Relaxed structures: GeSi2N4

One point defect at a time was put into GeSi2N4: N vacancy (site 8 of 8); Ge-on-Si antisite (site 2 of 4). The perfect cell has 28 atoms. Its lattice was held, and the atoms relaxed.

A neutral N vacancy (site 8 of 8) in GeSi2N4 (Pm), 28-atom cell, spin-polarized, relaxed in PBEsol (VASP):
27
Lattice="0 -5.934 0 7.7579 0 0 -3.8583 2.967 6.7398" pbc="T T T"
N 5.293 -2.967 0.147
N 5.298 0 0.117
Ge 5.267 -4.464 1.164
Ge 5.267 -1.47 1.164
Si 2.24 -4.431 1.559
Si 2.24 -1.503 1.559
N 1.451 -2.967 2.019
N -1.028 -4.495 2.234
N -1.028 -1.439 2.234
N 3.814 -4.466 2.302
N 3.814 -1.468 2.302
Ge 0.071 0 2.642
Ge -0.227 -2.967 2.751
Si 4.099 -1.48 4.029
Si 4.099 1.48 4.029
N 4.928 -2.967 4.525
N 0.045 0 4.537
N 4.917 0 4.539
N 0.005 -2.967 4.566
N 2.481 -1.48 4.71
N 2.481 1.48 4.71
Si 1.632 -2.967 5.146
Si 1.643 0 5.18
Si -1.39 0 5.543
Si -1.4 -2.967 5.581
N -1.441 -1.486 6.54
N -1.441 1.486 6.54

A neutral Ge-on-Si antisite (site 2 of 4) in GeSi2N4 (Pm), 28-atom cell, relaxed in PBEsol (VASP):
28
Lattice="0 -5.934 0 7.7579 0 0 -3.8583 2.967 6.7398" pbc="T T T"
N 5.351 -2.962 0.109
N 5.351 -0.005 0.109
Ge 5.265 -4.45 1.112
Ge 5.246 -1.483 1.139
Si 2.249 -4.45 1.542
Si 2.259 -1.483 1.556
N 1.449 -2.968 1.981
N 1.449 0.001 1.981
N 3.831 -4.45 2.211
N -1.08 -1.483 2.247
N -1.108 -4.45 2.288
N 3.832 -1.483 2.301
Ge -0.214 -2.965 2.763
Ge -0.214 -0.002 2.763
Si 4.118 -1.483 4.025
Ge 4.145 1.483 4.008
N 0.022 -2.959 4.569
N 4.972 -2.904 4.569
N 4.972 -0.063 4.569
N 0.022 -0.008 4.569
N 2.488 -1.483 4.686
N 2.431 1.483 4.682
Si 1.649 -2.964 5.138
Si 1.649 -0.003 5.138
Si -1.371 -2.957 5.601
Si -1.371 -0.01 5.601
N -1.404 1.483 6.546
N -1.392 -1.483 6.552
